Relaxed structures: NbNi3

The crystal structure of NbNi3 was changed from I4/mmm to P63/mmc or R-3m. The composition was held, and the atoms and the lattice relaxed within each structure's symmetry.

NbNi3 (I4/mmm), relaxed in SOGGA11 (VASP):
{"group": "I4/mmm", "cell": {"a": 3.692, "c": 7.592}, "sites": [["Nb", "2a", 0, 0, 0], ["Ni", "2b", 0, 0, 0.5], ["Ni", "4d", 0, 0.5, 0.25]]}

NbNi3 (P63/mmc), relaxed in SOGGA11 (VASP):
{"group": "P6_3/mmc", "cell": {"a": 5.212, "c": 4.394}, "sites": [["Nb", "2d", "1/3", "2/3", 0.75], ["Ni", "6h", 0.1643, 0.3287, 0.25]]}

NbNi3 (R-3m), relaxed in SOGGA11 (VASP):
{"group": "R-3m", "cell": {"a": 5.212, "c": 19.843}, "sites": [["Nb", "3a", 0, 0, 0], ["Nb", "6c", 0, 0, 0.2171], ["Ni", "9e", 0, 0.5, 0], ["Ni", "18h", 0.0052, 0.5026, 0.2246]]}
